Orthorhombic Mn5FeCo6 from first principles

The starting structure is a calculated one from the Alexandria database (agm006115111).

Structure relaxed by r2SCAN in the program VASP. Relaxed separately: PBEsol (VASP) and the machine-learned potential MACE-MPA-0.

Computing times, on virtual CPUs of a shared Intel Xeon server
Method | k-points | One run
r2SCAN (VASP) | 9×9×6 | not given
r2SCAN (GPAW) | 9×9×6 | 62 min on 8 CPUs
PBEsol (VASP) | 9×9×6 | not given
mBEEF (VASP) | 9×9×6 | not given
MACE-MPA-0 | n/a | under 1 s on 1 CPU
PBEsol+DMFT (w2dynamics) | 10×6×10 | not given
One run is the wall time to compute the 12-atom cell from scratch, at fixed geometry with those k-points, plus any analysis of its bands, orbitals and charges, which differs between methods. DMFT's k-points and times are for primitive cells, which can have fewer atoms, and one run covers its bands and all the iterations of its loop.

r2SCAN tends to overstate a metal's moments. The formation energy's elemental references include antiferromagnetic fcc Mn. The density of states is a broadened average over interpolated bands, and can be 20% or more from the value at the Fermi level itself. The spins were started parallel, and another order may lie lower.

Formation energy (eV/atom): r2SCAN gives −0.165, PBEsol gives 0.013, MACE-MPA-0 gives −0.042
Spin moment per atom (μB): r2SCAN gives 2.11, PBEsol gives 2.07
Volume per atom (Å³): r2SCAN gives 11.47, PBEsol gives 11.09, MACE-MPA-0 gives 11.84
Bulk modulus (GPa): MACE-MPA-0 gives 178
Density of states within 0.4 eV of E_F (states/eV per atom): r2SCAN gives 0.76, PBEsol gives 0.85

It has no band gap in r2SCAN, and the states at the Fermi level are mainly Co d and Mn d. Dynamical mean-field theory (PBEsol+DMFT in w2dynamics; U = 7.3 eV and J = 0.88 eV on Co d; U = 6.6 eV and J = 0.82 eV on Fe d; U = 6 eV and J = 0.76 eV on Mn d) describes the paramagnet at 600 K. Such results depend on U and J. The paramagnet is a bad metal, in which d electrons of Mn and Fe scatter too strongly to form quasiparticles, so it has no mass enhancement. It has unscreened d moments of up to 3.3 μB.

At 0 K, MACE-MPA-0 finds no imaginary vibration at the zone centre.

The crystal is orthorhombic (Cmmm). Its primitive cell in POSCAR format:
Mn5FeCo6
1.0
2.0104 -6.0274 0
2.0104 6.0274 0
0 0 5.6807
Mn Fe Co
5 1 6
Direct
0 0 0
0.6665 0.3335 0
0.3335 0.6665 0
0.6672 0.3328 0.5
0.3328 0.6672 0.5
0 0 0.5
0.5 0.5 0.2536
0.5 0.5 0.7464
0.8345 0.1655 0.2516
0.1655 0.8345 0.7484
0.1655 0.8345 0.2516
0.8345 0.1655 0.7484